Magnetic moments of K6CoGe2O8 (P-1)

The starting structure is that of K6CuSi2O8 (P-1), with Cu replaced by Co, and Si replaced by Ge.

VASP relaxed the atoms and the lattice in PBE+U, with PBE PAW potentials (O, K_sv, Co, Ge_d), a 520 eV cutoff, Gaussian smearing of 0.05 eV, U = 3.32 eV on Co d and 4×4×3 k-points along the computed cell's own vectors. r2SCAN was run once at that geometry, with no U, from the same starting spins. The spins are collinear and spin–orbit coupling is left out, so no moment has an orbital part. An atom's moment is the part within a sphere round it, so the atoms' moments needn't add up to the cell's. In a test, such moments on V to Ni lay typically 0.2 to 0.4 μB from measured ordered moments.

Computing times, on virtual CPUs of a shared Intel Xeon server
Method | k-points | Work | Runs | Total CPU time
PBE+U (VASP) | 4×4×3 | 1 cell of 17 atoms, relaxed | 6 | 2.7 h
r2SCAN (VASP) | 4×4×3 | 1 cell of 17 atoms, fixed geometry | 1 | 70 min
A total includes any relaxation, mostly from another method's geometry, and further runs for band edges, spin states, other properties or references, whose cells and meshes can differ.

The PBE+U formation energy is against the pure elements, each relaxed by the same method but with no U on Co. It includes the fitted corrections of Wang et al. (2021) that the Materials Project uses: −0.687 eV for each O and −1.638 eV for each Co. In a test on known compounds, such values lay typically 0.05 eV per atom from measured enthalpies, and over 0.18 in one case of ten. It doesn't show whether the crystal is stable against other compounds.

The crystal is triclinic, P-1 (No. 2), with a = 6.437 Å, b = 6.891 Å, c = 7.830 Å, α = 82.1°, β = 87.5°, γ = 69.6°. These and the sites are of the conventional cell, and the computed one has 17 atoms.

Element | Site | Position | Spin moment in PBE+U (μB) | Spin moment in r2SCAN (μB)
O | 2i | 0.4490, 0.2685, 0.1451 | 0.00 | 0.00
O | 2i | 0.1655, 0.0132, 0.2214 | 0.00 | 0.00
O | 2i | 0.0274, 0.5341, 0.7500 | 0.07 | 0.09
O | 2i | 0.2607, 0.2365, 0.4955 | 0.07 | 0.08
K | 2i | 0.3620, 0.1826, 0.8278 | 0.00 | 0.00
K | 2i | 0.1941, 0.6965, 0.0263 | 0.00 | 0.00
K | 2i | 0.7253, 0.1762, 0.4293 | 0.00 | 0.00
Co | 1g | 0, 1/2, 1/2 | 2.66 | 2.62
Ge | 2i | 0.2228, 0.2345, 0.2661 | 0.00 | 0.00

Property | Method and value
Net spin moment of the 17-atom cell | PBE+U gives 3.00 μB, r2SCAN gives 3.00 μB
Formation energy | PBE+U gives −1.950 eV/atom
Volume | PBE+U gives 18.96 Å³ per atom

In PBE+U the state given has parallel spins, and a gap at the computed k-points. Its spins started with sizes of 4 μB on Co. The crystal was relaxed from a start with parallel spins. No other order was tried, so the true one is left open. The relaxation kept the symmetry of the atoms and their starting spins. Any distortions of under 0.02 Å were then averaged out.